Relaxed structures: Bi2MoO6

In Bi2MoO6, every Bi atom was replaced by Y, Sb or La. Each began in the structure of Bi2MoO6, and the atoms and the lattice relaxed within its symmetry.

Bi2MoO6 (Aea2), relaxed in PBEsol (GPAW):
{"group": "Aea2", "cell": {"a": 5.532, "b": 16.217, "c": 5.527}, "sites": [["Bi", "8b", 0.0238, 0.3277, 0.4978], ["Mo", "4a", 0, 0, 0.5212], ["O", "8b", 0.0897, 0.3946, 0.111], ["O", "8b", 0.2373, 0.0258, 0.3226], ["O", "8b", 0.2383, 0.2488, 0.7786]]}

Y2MoO6 (Aea2), held on the lattice of Bi2MoO6, relaxed in PBEsol (GPAW):
{"group": "Aea2", "cell": {"a": 5.532, "b": 16.219, "c": 5.528}, "sites": [["Mo", "4a", 0, 0, 0.5344], ["O", "8b", 0.1597, 0.4131, 0.1678], ["O", "8b", 0.2026, 0.0559, 0.3491], ["O", "8b", 0.2462, 0.243, 0.7209], ["Y", "8b", 0.0185, 0.3195, 0.4656]]}
